Relaxed structures from a DFT study of interstitial Al in ZrO2 (Pca21)

They can include metastable forms and reference structures, such as a clean host or a free molecule. Learned potentials proposed many of the starting structures, and made any amorphous part.

A periodic cell (AlO64Zr32, atomic moments summing to 0.7 μB), relaxed in r2SCAN:
97
Lattice="10.5722 0 0 5.2861 -10.1442 0 5.2861 0 -10.1948" pbc="T T T"
Zr 10.741 -3.813 -10.157
Zr 16.078 -8.972 -10.132
O 14.589 -9.954 -8.884
O 20.091 -10.029 -8.894
O 11.982 -5.265 -8.945
O 17.293 -5.318 -8.946
O 9.391 -4.91 -8.912
O 14.656 -4.937 -8.913
O 6.767 -0.237 -8.89
O 12.261 -0.181 -8.849
O 8.692 -7.262 -8.559
O 8.554 -2.404 -8.597
O 11.332 -7.916 -8.48
O 5.935 -2.954 -8.356
O 13.871 -2.273 -8.389
O 16.612 -7.994 -8.309
O 13.917 -7.264 -8.33
O 11.316 -2.692 -8.262
Zr 10.4 -6.298 -7.706
Zr 13.106 -4.107 -7.691
Zr 12.949 -8.946 -7.613
Zr 15.715 -6.31 -7.633
Zr 7.721 -4.006 -7.649
Zr 18.45 -8.757 -7.509
Al 12.539 -1.401 -7.49
Zr 5.155 -1.233 -7.538
Zr 9.814 -1.259 -7.443
O 13.891 -0.389 -6.608
O 11.473 -0.289 -6.457
O 6.535 -5.332 -6.377
O 11.837 -5.268 -6.409
O 9.199 -4.986 -6.38
O 14.461 -4.901 -6.355
O 9.53 -7.763 -6.3
O 6.269 -0.031 -6.317
O 14.25 -9.853 -6.216
O 12.536 -2.752 -6.091
O 7.167 -2.908 -5.907
O 12.405 -7.834 -5.821
O 15.12 -7.267 -5.812
O 17.718 -8.01 -5.734
O 4.599 -2.253 -5.682
O 9.741 -2.306 -5.668
Zr 15.962 -8.994 -5.111
Zr 13.412 -6.249 -5.066
Zr 10.721 -4.006 -5.104
Zr 5.51 -3.944 -5.091
Zr 8.246 -6.328 -5.03
Zr 7.982 -1.223 -5.029
Zr 10.728 -8.665 -4.867
Zr 13.343 -1.389 -4.79
O 9.347 -10.007 -3.91
O 14.661 -9.973 -3.77
O 6.752 -5.286 -3.804
O 12.038 -5.189 -3.81
O 14.671 -4.872 -3.797
O 11.986 -0.151 -3.838
O 6.717 -0.094 -3.764
O 9.302 -4.699 -3.749
O 11.526 -2.729 -3.515
O 5.996 -7.967 -3.26
O 8.692 -7.336 -3.268
O 13.936 -7.236 -3.266
O 6.102 -2.819 -3.322
O 8.652 -2.143 -3.155
O 3.484 -2.223 -3.099
O 11.355 -7.971 -3.049
Zr 7.766 -8.976 -2.563
Zr 5.195 -6.258 -2.551
Zr 10.414 -6.217 -2.626
Zr 10.438 -1.211 -2.59
Zr 13.129 -8.942 -2.491
Zr 7.767 -3.892 -2.503
Zr 13.093 -3.935 -2.494
Zr 5.222 -1.127 -2.546
O 14.524 -9.952 -1.26
O 9.219 -9.93 -1.302
O 11.84 -5.264 -1.297
O 6.521 -5.233 -1.252
O 3.932 -4.848 -1.252
O 1.265 -0.222 -1.287
O 9.177 -4.928 -1.248
O 6.586 -0.212 -1.207
O 7.248 -7.975 -0.763
O 4.606 -7.289 -0.787
O 1.909 -2.879 -0.78
O 9.908 -2.235 -0.758
O 12.556 -7.993 -0.66
O 9.904 -7.3 -0.661
O 7.243 -2.884 -0.662
O 4.639 -2.141 -0.717
Zr 13.425 -6.26 -0.072
Zr 2.821 -1.171 -0.072
Zr 8.189 -1.164 -0.076
Zr 5.474 -8.998 -0.009
Zr 8.133 -6.325 -0.016
Zr 10.756 -3.923 0

A periodic cell (AlO64Zr32, charge +2, atomic moments summing to 0.7 μB), relaxed in r2SCAN:
97
Lattice="10.5722 0 0 5.2861 -10.1442 0 5.2861 0 -10.1948" pbc="T T T"
Zr 10.695 -8.963 -10.174
Zr 8.004 -1.202 -10.166
Zr 13.341 -1.138 -10.178
Zr 13.257 -6.221 -10.11
Zr 10.651 -3.839 -10.146
O 19.883 -9.974 -8.918
O 14.552 -9.908 -8.89
O 17.226 -5.254 -8.938
O 9.263 -4.867 -8.932
O 14.562 -4.821 -8.938
O 6.661 -0.152 -8.906
O 11.942 -0.178 -8.926
O 11.898 -5.228 -8.838
O 5.98 -2.862 -8.452
O 11.255 -7.925 -8.373
O 16.596 -7.944 -8.403
O 8.604 -7.277 -8.424
O 8.615 -2.199 -8.392
O 13.893 -2.194 -8.353
O 11.247 -2.862 -8.339
O 13.826 -7.147 -8.202
Zr 10.319 -6.228 -7.729
Zr 15.71 -6.235 -7.739
Zr 5.105 -1.216 -7.676
Zr 10.358 -1.142 -7.686
Zr 13.034 -8.906 -7.638
Zr 18.304 -8.949 -7.638
Zr 7.733 -3.907 -7.645
Zr 13.02 -3.87 -7.625
O 9.138 -9.998 -6.38
O 9.058 -4.911 -6.358
O 14.493 -4.826 -6.366
O 6.531 -0.187 -6.395
O 11.783 -0.225 -6.372
O 14.409 -9.909 -6.341
O 6.484 -5.283 -6.343
O 11.621 -5.321 -6.274
O 15.31 -7.342 -5.924
O 7.204 -2.844 -5.888
O 9.825 -2.148 -5.903
O 7.299 -8.02 -5.79
O 9.9 -7.34 -5.847
O 12.475 -2.918 -5.811
O 4.596 -2.178 -5.82
O 12.444 -7.777 -5.729
Zr 10.679 -9.186 -5.142
Zr 16.062 -9.041 -5.084
Zr 13.819 -6.293 -5.09
Zr 5.537 -3.842 -5.073
Zr 10.679 -3.74 -5.06
Zr 8.097 -1.181 -5.127
Zr 13.372 -1.231 -5.105
Zr 8.082 -6.299 -5.018
Al 11.165 -6.482 -4.872
O 9.884 -5.421 -4.03
O 12.325 -5.348 -3.926
O 14.647 -10.054 -3.808
O 9.338 -10.005 -3.803
O 14.906 -4.989 -3.781
O 11.997 -0.251 -3.802
O 6.698 -0.167 -3.831
O 6.954 -5.154 -3.748
O 11.268 -7.815 -3.581
O 8.767 -2.406 -3.468
O 6.048 -7.95 -3.34
O 14.081 -7.376 -3.304
O 11.306 -2.933 -3.281
O 6.05 -2.811 -3.257
O 3.39 -2.277 -3.33
O 8.619 -7.325 -3.138
Zr 13.039 -8.961 -2.586
Zr 13.076 -3.939 -2.572
Zr 7.743 -8.993 -2.519
Zr 5.087 -1.197 -2.505
Zr 10.414 -1.216 -2.538
Zr 5.229 -6.334 -2.434
Zr 7.751 -3.789 -2.386
Zr 10.403 -6.613 -2.112
O 14.386 -9.934 -1.28
O 11.757 -5.208 -1.288
O 9.108 -4.968 -1.321
O 3.824 -4.901 -1.27
O 6.528 -0.222 -1.28
O 9.07 -10.001 -1.231
O 6.444 -5.204 -1.182
O 1.142 -0.184 -1.249
O 12.287 -7.773 -0.993
O 7.105 -7.897 -0.751
O 12.439 -2.847 -0.793
O 9.728 -2.246 -0.821
O 4.48 -7.281 -0.705
O 7.143 -2.85 -0.662
O 4.518 -2.185 -0.723
O 9.715 -7.229 -0.315
Zr 10.683 -9.008 -0.015
Zr 13.311 -6.233 -0.042
Zr 10.69 -3.877 -0.046

A periodic cell (AlO128Zr64, charge +2, atomic moments summing to 0.7 μB), relaxed in r2SCAN:
193
Lattice="0 10.1442 10.1948 0 10.1442 -10.1948 -10.5722 10.1442 0" pbc="T T T"
O -1.258 10.367 -8.9
O -3.902 15.088 -8.89
O -6.534 15.425 -8.909
O -9.149 20.118 -8.928
O -7.221 18.083 -8.366
O -2.028 13.132 -8.197
Zr -0.166 9.002 -7.679
Zr -5.397 14.069 -7.698
Zr -2.802 11.351 -7.626
Zr -8.109 16.435 -7.631
O -1.407 10.349 -6.358
O -4.027 15.028 -6.353
O -6.64 15.444 -6.373
O -9.346 20.095 -6.364
O -0.729 7.984 -5.907
O -5.845 12.963 -5.91
O -3.295 12.286 -5.758
O -0.655 13.044 -5.801
O -8.65 17.398 -5.82
O -3.307 17.419 -5.821
O -5.978 18.106 -5.816
O -8.612 22.461 -5.786
Zr -2.469 8.963 -5.126
Zr -5.06 11.269 -5.074
Zr -7.35 14.014 -5.075
Zr -2.434 14.026 -5.11
Zr -5.041 16.444 -5.089
Zr -7.741 19.118 -5.098
Zr -10.399 21.476 -5.09
Zr -10.435 16.579 -5.035
O -0.705 4.752 -4.028
O -8.841 14.98 -3.932
O -3.816 9.922 -3.793
O -6.479 10.309 -3.81
O -1.2 10.264 -3.801
O -3.761 15.027 -3.791
O -6.301 15.36 -3.782
O -1.161 15.392 -3.812
O -9.127 20.075 -3.804
O -3.857 20.103 -3.812
O -6.494 20.471 -3.812
O -9.108 25.184 -3.813
O -1.788 7.736 -3.449
O -4.517 12.313 -3.274
O -7.061 12.954 -3.292
O -1.884 13.005 -3.271
O -9.805 17.38 -3.26
O -4.521 17.43 -3.279
O -7.177 18.059 -3.307
O -1.902 18.093 -3.283
O -9.85 22.458 -3.253
O -7.209 23.173 -3.255
Zr -8.079 11.333 -2.58
Zr -8.029 16.369 -2.564
Zr -5.443 8.979 -2.529
Zr -0.129 8.96 -2.535
Zr -2.772 11.335 -2.545
Zr -5.329 13.994 -2.478
Zr -0.134 14.028 -2.545
Zr -2.759 16.405 -2.543
Zr -5.441 19.099 -2.545
Zr -8.078 21.476 -2.546
Zr -2.834 6.341 -2.405
Zr -0.137 3.562 -2.107
O -1.451 5.185 -1.321
O -1.41 10.321 -1.262
O -6.728 10.394 -1.269
O -9.342 15.093 -1.29
O -6.688 15.397 -1.264
O -1.404 15.404 -1.269
O -9.363 20.102 -1.259
O -4.091 20.104 -1.253
O -6.72 20.47 -1.26
O -4.064 9.976 -1.247
O -4.037 15.05 -1.232
O -9.346 25.175 -1.249
O -8.805 12.521 -0.96
O -0.781 7.906 -0.796
O -8.647 17.435 -0.757
O -3.396 7.313 -0.69
O -6.011 7.995 -0.72
O -3.372 12.371 -0.747
O -6.015 13.024 -0.695
O -0.709 13.038 -0.699
O -3.347 17.415 -0.723
O -6.001 18.097 -0.725
O -0.707 18.107 -0.711
O -8.633 22.482 -0.713
O -3.37 22.487 -0.708
O -6.01 23.183 -0.712
O -8.637 27.559 -0.722
O -0.772 2.959 -0.276
Zr -5.187 6.298 0.035
Zr -7.773 8.98 -0.007
Zr -2.478 9.012 0.03
Zr -10.419 11.288 0
Zr -5.125 11.337 0.022
Zr -7.761 14.067 -0.006
Zr -2.483 14.052 -0.004
Zr -10.411 16.408 -0.028
Zr -5.114 16.424 0.017
Zr -7.776 19.102 0.006
Zr -2.513 19.104 0.031
Zr -10.396 21.489 0.005
Zr -5.135 21.47 0.006
Zr -7.777 24.187 0.007
Zr -10.398 26.565 -0.005
Zr -2.576 3.91 0.07
O -1.254 5.322 1.267
O -3.858 9.978 1.293
O -6.507 10.325 1.282
O -1.211 10.344 1.282
O -9.164 15.034 1.26
O -3.867 15.028 1.311
O -6.515 15.419 1.284
O -1.237 15.438 1.264
O -9.139 20.131 1.282
O -3.893 20.113 1.293
O -6.522 20.506 1.299
O -9.164 25.181 1.32
O -4.571 7.287 1.847
O -1.92 7.981 1.825
O -4.571 12.342 1.843
O -7.221 13.024 1.79
O -1.934 13.03 1.818
O -9.848 17.424 1.776
O -4.584 17.421 1.822
O -7.219 18.109 1.833
O -1.936 18.109 1.83
O -9.848 22.5 1.832
O -4.556 22.513 1.789
O -7.201 23.201 1.844
O -9.855 27.568 1.824
O -9.841 12.33 1.856
Zr -0.169 3.891 2.517
Zr -0.147 8.941 2.522
Zr -0.206 14.065 2.456
Zr -8.086 16.39 2.546
Zr -5.457 19.114 2.542
Zr -8.068 21.509 2.535
Zr -2.776 6.27 2.553
Zr -5.443 8.975 2.56
Zr -8.09 11.347 2.568
Zr -2.812 11.342 2.557
Zr -5.45 14.05 2.559
Zr -2.812 16.405 2.571
O -1.391 5.293 3.834
O -4.057 9.966 3.835
O -6.699 10.332 3.836
O -1.417 10.317 3.82
O -9.342 15.027 3.815
O -6.711 15.413 3.84
O -1.51 15.371 3.843
O -9.295 20.109 3.799
O -4.053 20.088 3.833
O -4.1 15.02 3.883
O -6.708 20.508 3.85
O -9.519 25.133 3.919
O -0.667 7.987 4.379
O -3.308 12.326 4.393
O -5.992 13.013 4.358
O -0.669 12.959 4.359
O -8.628 17.414 4.357
O -3.368 17.428 4.357
O -5.983 18.107 4.379
O -8.685 22.682 4.436
Zr -10.433 21.262 5.049
Zr -2.478 8.959 5.112
Zr -5.119 11.332 5.102
Zr -7.748 14.031 5.104
Zr -10.391 16.397 5.09
Zr -5.098 16.416 5.122
Zr -7.726 19.08 5.093
Zr -2.495 14.012 5.175
Al -9.995 23.978 5.329
O -1.197 10.316 6.394
O -3.71 15.115 6.438
O -6.437 15.384 6.396
O -9.145 20.14 6.361
O -9.851 22.653 6.611
O -4.567 12.369 6.896
O -9.841 17.42 6.927
O -7.205 18.094 6.918
O -4.561 17.445 6.952
O -1.952 12.993 7.068
Zr -0.152 8.937 7.681
Zr -2.817 11.305 7.676
Zr -5.436 14.025 7.684
Zr -8.077 16.402 7.652
O -6.729 15.418 8.944
O -9.3 20.092 8.909
O -1.448 10.305 8.955
O -4.123 15.073 8.98

A periodic cell (AlO64Zr32, charge +3), relaxed in HSE06:
97
Lattice="10.5722 0 0 5.2861 -10.1442 0 5.2861 0 -10.1948" pbc="T T T"
Zr 18.713 -6.183 -10.174
Zr 10.742 -3.84 -10.182
Zr 8.048 -1.359 -10.158
Zr 13.478 -1.241 -10.168
Zr 10.729 -8.923 -10.117
Zr 16.497 -8.922 -10.141
Al 13.836 -8.745 -9.992
O 12.542 -9.815 -9.147
O 14.985 -9.879 -9.015
O 20.209 -10.09 -8.852
O 12.009 -5.188 -8.888
O 17.32 -5.151 -8.893
O 9.379 -4.85 -8.891
O 14.663 -4.945 -8.91
O 12.305 -0.067 -8.867
O 13.887 -7.432 -8.63
O 6.156 -2.65 -8.578
O 8.711 -7.3 -8.463
O 16.745 -7.825 -8.386
O 11.344 -2.782 -8.433
O 14.004 -2.297 -8.39
O 8.697 -2.164 -8.397
O 11.288 -7.878 -8.275
Zr 15.712 -6.26 -7.653
Zr 10.448 -1.15 -7.653
Zr 10.379 -6.248 -7.609
Zr 7.791 -3.856 -7.623
Zr 13.022 -3.867 -7.585
Zr 18.45 -8.865 -7.49
Zr 5.095 -1.314 -7.492
Zr 13.057 -8.752 -7.292
O 14.384 -10.04 -6.37
O 6.442 -5.263 -6.36
O 14.41 -4.933 -6.355
O 6.451 -0.103 -6.437
O 11.731 -0.144 -6.355
O 9.084 -10.041 -6.273
O 11.737 -5.246 -6.33
O 9.073 -4.912 -6.334
O 14.87 -7.462 -6.114
O 9.702 -7.369 -5.896
O 7.082 -2.82 -5.931
O 9.795 -2.256 -5.899
O 17.663 -7.904 -5.801
O 12.437 -2.874 -5.842
O 4.475 -2.278 -5.8
O 12.335 -7.877 -5.646
Zr 15.954 -8.969 -5.111
Zr 5.423 -3.928 -5.06
Zr 10.668 -3.882 -5.066
Zr 8.066 -1.234 -5.107
Zr 10.633 -8.985 -5.035
Zr 8.064 -6.257 -5.046
Zr 13.346 -6.197 -5.037
Zr 13.302 -1.242 -5.033
O 6.674 -0.207 -3.862
O 14.608 -9.985 -3.827
O 11.961 -5.287 -3.781
O 6.699 -5.226 -3.802
O 9.353 -4.947 -3.795
O 14.616 -4.915 -3.812
O 11.933 -0.189 -3.836
O 9.299 -9.994 -3.744
O 13.974 -7.306 -3.356
O 8.645 -2.239 -3.359
O 5.983 -7.926 -3.327
O 8.646 -7.312 -3.285
O 5.996 -2.856 -3.288
O 11.287 -2.859 -3.325
O 3.35 -2.226 -3.269
O 11.248 -8.007 -3.215
Zr 7.692 -8.993 -2.627
Zr 13.08 -9 -2.618
Zr 13.015 -3.908 -2.563
Zr 5.111 -6.27 -2.519
Zr 10.405 -6.321 -2.521
Zr 7.763 -3.862 -2.55
Zr 5.11 -1.206 -2.525
Zr 10.396 -1.178 -2.534
O 6.494 -5.217 -1.259
O 3.851 -4.87 -1.268
O 9.16 -4.923 -1.277
O 6.549 -0.217 -1.278
O 1.113 -0.143 -1.269
O 14.401 -9.961 -1.241
O 8.95 -9.935 -1.184
O 11.755 -5.288 -1.236
O 12.64 -7.85 -0.856
O 12.456 -2.908 -0.824
O 9.838 -2.258 -0.809
O 7.268 -7.881 -0.744
O 4.643 -7.228 -0.725
O 7.225 -2.876 -0.743
O 4.541 -2.181 -0.743
O 9.81 -7.484 -0.616
Zr 8.035 -6.048 -0.01
Zr 10.749 -3.893 -0.008

A periodic cell (AlO64Zr32, charge +2, net moment 1 μB), relaxed in HSE06:
97
Lattice="10.5722 0 0 5.2861 -10.1442 0 5.2861 0 -10.1948" pbc="T T T"
Zr 10.654 -9.223 -10.184
Zr 16.085 -9.056 -10.165
Zr 16.087 -3.851 -10.169
Zr 10.67 -3.8 -10.154
Zr 13.363 -1.258 -10.159
Zr 8.1 -1.186 -10.177
Al 11.409 -6.634 -10.135
Zr 18.614 -6.278 -10.138
Zr 13.984 -6.312 -10.014
O 12.062 -5.384 -8.992
O 14.651 -9.995 -8.895
O 19.913 -10.026 -8.876
O 17.346 -5.214 -8.878
O 9.445 -4.994 -8.911
O 6.69 -0.156 -8.902
O 12.004 -0.236 -8.886
O 14.707 -4.778 -8.785
O 11.221 -7.791 -8.632
O 16.599 -7.979 -8.397
O 11.289 -2.919 -8.369
O 6.042 -2.834 -8.361
O 8.692 -2.25 -8.416
O 8.61 -7.293 -8.311
O 13.913 -2.218 -8.334
O 13.988 -7.309 -8.204
Zr 13.053 -8.993 -7.609
Zr 18.305 -8.968 -7.6
Zr 15.753 -6.284 -7.567
Zr 7.768 -3.865 -7.596
Zr 13.05 -3.919 -7.63
Zr 5.091 -1.236 -7.573
Zr 10.412 -1.202 -7.608
Zr 10.341 -6.288 -7.473
O 14.391 -9.972 -6.351
O 11.754 -5.222 -6.366
O 6.481 -0.169 -6.358
O 9.113 -9.977 -6.327
O 6.499 -5.217 -6.312
O 9.113 -4.904 -6.336
O 14.397 -4.915 -6.325
O 11.747 -0.175 -6.33
O 12.391 -7.895 -5.947
O 7.162 -7.926 -5.82
O 9.795 -7.293 -5.774
O 7.186 -2.85 -5.823
O 12.48 -2.862 -5.833
O 4.556 -2.199 -5.787
O 9.826 -2.206 -5.824
O 15.131 -7.269 -5.718
Zr 10.713 -8.995 -5.066
Zr 13.347 -6.276 -5.113
Zr 5.432 -3.874 -5.063
Zr 10.726 -3.868 -5.074
Zr 8.075 -1.198 -5.067
Zr 13.341 -1.192 -5.059
Zr 16.015 -8.963 -5.038
Zr 8.046 -6.258 -5.048
O 9.339 -9.956 -3.785
O 14.63 -9.998 -3.793
O 6.681 -5.26 -3.766
O 11.989 -5.256 -3.822
O 9.337 -4.892 -3.807
O 14.598 -4.875 -3.824
O 6.692 -0.195 -3.814
O 12.005 -0.162 -3.782
O 11.327 -7.946 -3.334
O 8.64 -7.266 -3.274
O 13.91 -7.294 -3.276
O 11.284 -2.881 -3.277
O 3.351 -2.212 -3.268
O 6.005 -7.95 -3.223
O 6.007 -2.892 -3.246
O 8.636 -2.239 -3.247
Zr 5.047 -6.241 -2.654
Zr 10.447 -6.252 -2.602
Zr 5.095 -1.197 -2.559
Zr 13.035 -8.982 -2.537
Zr 7.79 -8.927 -2.512
Zr 7.763 -3.907 -2.502
Zr 13.047 -3.909 -2.53
Zr 10.403 -1.217 -2.549
O 14.419 -10.007 -1.253
O 3.783 -4.952 -1.258
O 1.228 -0.198 -1.262
O 6.51 -0.238 -1.261
O 9.127 -9.992 -1.246
O 6.301 -5.317 -1.221
O 11.781 -5.28 -1.247
O 9.231 -4.885 -1.241
O 9.978 -7.438 -0.9
O 12.578 -8.005 -0.712
O 4.652 -7.297 -0.67
O 7.214 -2.951 -0.692
O 1.937 -2.872 -0.729
O 4.554 -2.192 -0.75
O 9.873 -2.18 -0.689
O 7.253 -7.847 -0.619

A periodic cell (AlO64Zr32, charge +1), relaxed in HSE06:
97
Lattice="10.5722 0 0 5.2861 -10.1442 0 5.2861 0 -10.1948" pbc="T T T"
Zr 13.378 -6.285 -10.175
O 14.622 -9.999 -8.959
O 9.329 -4.863 -8.972
O 11.925 -0.232 -8.956
O 6.686 -0.142 -8.964
O 19.975 -9.772 -8.867
O 17.292 -5.287 -8.922
O 12.044 -5.15 -8.937
O 14.652 -4.871 -8.922
O 11.245 -7.72 -8.565
O 16.482 -7.937 -8.435
O 13.876 -7.266 -8.378
O 6.019 -2.877 -8.384
O 11.276 -2.889 -8.368
O 8.619 -2.204 -8.381
O 13.947 -2.101 -8.382
O 8.689 -7.373 -8.252
Zr 17.994 -8.99 -7.659
Zr 10.486 -5.944 -7.687
Zr 10.343 -1.209 -7.669
Zr 12.941 -8.989 -7.554
Al 10.017 -8.547 -7.554
Zr 15.635 -6.234 -7.639
Zr 7.723 -3.885 -7.643
Zr 13.104 -3.797 -7.643
Zr 5.205 -1.138 -7.612
O 14.451 -9.971 -6.362
O 9.091 -9.88 -6.421
O 6.495 -5.283 -6.393
O 11.828 -5.199 -6.359
O 9.178 -4.897 -6.394
O 14.436 -4.878 -6.376
O 11.73 -0.191 -6.381
O 6.675 -0.488 -6.233
O 9.948 -7.361 -6.072
O 12.564 -7.988 -5.771
O 17.717 -7.949 -5.839
O 15.145 -7.26 -5.832
O 7.271 -2.999 -5.775
O 12.522 -2.851 -5.83
O 4.591 -2.188 -5.84
O 9.877 -2.229 -5.837
Zr 8.112 -6.289 -5.157
Zr 10.885 -9.082 -5.099
Zr 15.967 -8.969 -5.067
Zr 13.412 -6.26 -5.082
Zr 5.477 -3.893 -5.104
Zr 10.768 -3.869 -5.059
Zr 8.164 -1.255 -5.061
Zr 13.404 -1.185 -5.105
O 9.402 -10.019 -3.856
O 12.033 -0.187 -3.858
O 14.672 -10.016 -3.789
O 6.753 -5.308 -3.848
O 12.037 -5.253 -3.817
O 9.389 -4.942 -3.85
O 14.677 -4.919 -3.831
O 6.774 -0.209 -3.764
O 8.698 -7.327 -3.42
O 6.003 -7.986 -3.259
O 11.337 -7.943 -3.279
O 13.966 -7.298 -3.302
O 6.02 -2.916 -3.276
O 11.315 -2.893 -3.277
O 3.376 -2.224 -3.305
O 8.693 -2.268 -3.245
Zr 7.807 -8.974 -2.625
Zr 5.14 -6.27 -2.564
Zr 10.425 -6.284 -2.563
Zr 7.785 -3.946 -2.57
Zr 5.147 -1.214 -2.568
Zr 13.057 -8.956 -2.525
Zr 13.086 -3.898 -2.546
Zr 10.428 -1.231 -2.539
O 9.141 -9.979 -1.313
O 14.454 -9.986 -1.254
O 6.499 -5.25 -1.278
O 11.805 -5.284 -1.272
O 3.861 -4.916 -1.287
O 9.147 -4.915 -1.278
O 1.253 -0.208 -1.325
O 6.498 -0.186 -1.276
O 7.217 -7.941 -0.818
O 4.527 -7.29 -0.782
O 9.825 -7.299 -0.785
O 12.487 -7.966 -0.703
O 1.938 -2.892 -0.74
O 7.226 -2.856 -0.747
O 4.57 -2.194 -0.749
O 9.875 -2.199 -0.707
Zr 5.495 -8.956 -0.169
Zr 10.667 -9.004 -0.061
Zr 13.366 -6.274 -0.024
Zr 5.469 -3.852 -0.046
Zr 10.761 -3.901 -0.005
Zr 2.8 -1.181 -0.01
Zr 8.101 -1.208 -0.014

A periodic cell (AlO64Zr32, net moment 1 μB), relaxed in HSE06:
97
Lattice="10.5722 0 0 5.2861 -10.1442 0 5.2861 0 -10.1948" pbc="T T T"
Zr 13.379 -6.278 -10.182
Zr 18.638 -6.298 -10.189
Zr 13.394 -1.175 -10.186
O 14.633 -9.974 -8.963
O 9.344 -4.857 -8.961
O 6.722 -0.143 -8.963
O 20.045 -9.835 -8.927
O 12.043 -5.156 -8.934
O 17.309 -5.229 -8.925
O 14.655 -4.865 -8.925
O 11.919 -0.198 -8.926
O 16.513 -7.806 -8.576
O 11.219 -7.744 -8.564
O 13.859 -7.258 -8.387
O 6.032 -2.861 -8.384
O 11.286 -2.88 -8.356
O 8.637 -2.196 -8.386
O 13.948 -2.112 -8.377
O 8.662 -7.364 -8.299
Zr 15.634 -6.227 -7.65
Zr 10.481 -5.97 -7.69
Zr 10.358 -1.176 -7.659
Zr 12.935 -8.984 -7.567
Al 9.928 -8.577 -7.604
Zr 7.741 -3.872 -7.645
Zr 13.1 -3.799 -7.641
Zr 5.213 -1.131 -7.616
Zr 17.877 -8.95 -7.525
O 14.447 -9.994 -6.374
O 9.089 -9.909 -6.433
O 6.501 -5.295 -6.391
O 11.825 -5.229 -6.36
O 9.185 -4.903 -6.392
O 14.438 -4.872 -6.374
O 11.787 -0.341 -6.283
O 6.677 -0.49 -6.237
O 9.913 -7.387 -6.104
O 15.131 -7.261 -5.863
O 12.549 -7.991 -5.785
O 7.268 -3.007 -5.772
O 12.544 -2.908 -5.8
O 9.868 -2.251 -5.837
O 4.595 -2.198 -5.833
O 7.164 -7.948 -5.728
Zr 10.866 -9.09 -5.135
Zr 15.98 -8.989 -5.099
Zr 8.119 -6.255 -5.128
Zr 13.418 -6.265 -5.092
Zr 5.474 -3.898 -5.102
Zr 10.78 -3.875 -5.064
Zr 8.164 -1.263 -5.064
Zr 13.401 -1.198 -5.101
O 9.393 -10.017 -3.865
O 14.658 -10.031 -3.808
O 6.755 -5.297 -3.833
O 12.043 -5.26 -3.812
O 9.395 -4.941 -3.846
O 14.68 -4.925 -3.826
O 6.757 -0.218 -3.774
O 12.031 -0.193 -3.821
O 8.701 -7.314 -3.406
O 11.329 -7.943 -3.315
O 13.97 -7.307 -3.325
O 6.019 -2.91 -3.271
O 11.311 -2.896 -3.273
O 3.38 -2.231 -3.284
O 5.994 -7.985 -3.233
O 8.691 -2.268 -3.242
Zr 7.801 -8.966 -2.628
Zr 13.053 -8.962 -2.557
Zr 5.133 -6.279 -2.551
Zr 10.435 -6.29 -2.562
Zr 7.781 -3.93 -2.55
Zr 5.143 -1.206 -2.568
Zr 13.085 -3.905 -2.536
Zr 10.43 -1.221 -2.546
O 9.145 -9.976 -1.321
O 14.451 -9.977 -1.277
O 11.789 -5.272 -1.266
O 6.493 -5.242 -1.269
O 3.846 -4.924 -1.273
O 9.144 -4.905 -1.277
O 1.258 -0.211 -1.315
O 6.508 -0.187 -1.271
O 7.224 -7.934 -0.813
O 12.487 -7.947 -0.781
O 4.527 -7.289 -0.777
O 9.815 -7.296 -0.807
O 1.942 -2.879 -0.74
O 7.234 -2.846 -0.729
O 4.581 -2.191 -0.745
O 9.876 -2.183 -0.705
Zr 5.499 -8.962 -0.178
Zr 10.686 -8.983 -0.062
Zr 10.767 -3.882 -0.003
Zr 5.472 -3.845 -0.029
Zr 2.815 -1.171 -0.011
